Computed properties of YInSTe (R-3m)

YInSTe was built from LaAuSTe (R-3m) by replacing La by Y, then replacing Au by In.

r2SCAN+rVV10: meta-GGA DFT (VASP), gave the structure
rev-vdW-DF2: plane-wave DFT (VASP), relaxed for itself

Computing times, on virtual CPUs of a shared Intel Xeon server
Method | k-points | One run
r2SCAN+rVV10 (VASP) | 9×9×9 | 9.3 min on 16 CPUs
rev-vdW-DF2 (VASP) | 9×9×9 | 5 min on 16 CPUs
One run is the wall time to compute the 8-atom cell from scratch, at fixed geometry with those k-points, plus any analysis of its bands, orbitals and charges, which differs between methods.

An atom moved by 1.4 Å as the cell relaxed, so its bonds may not be those that it was built with. The formation energy's elemental references include the S8 molecule. The density of states is a broadened average over interpolated bands, and can be 20% or more from the value at the Fermi level itself.

The crystal is trigonal (R-3m). Its primitive cell in extended XYZ format, in Å:
8
Lattice="2.2156 3.8376 0 -2.2156 3.8376 0 0 -2.5584 13.8346" pbc="T T T"
S 0 0 7.948
S 0 5.117 5.887
Te 0 2.558 3.052
Te 0 2.558 10.783
Y 0 0 5.128
Y 0 5.117 8.707
In 0 0 12.637
In 0 5.117 1.198

Property | r2SCAN+rVV10 | rev-vdW-DF2
Formation energy (eV/atom) | −1.430 | −1.289
Volume per atom (Å³) | 29.41 | 29.67
Density of states at E_F (states/eV per atom) | 0.09 | 0.07

It has no band gap in r2SCAN+rVV10.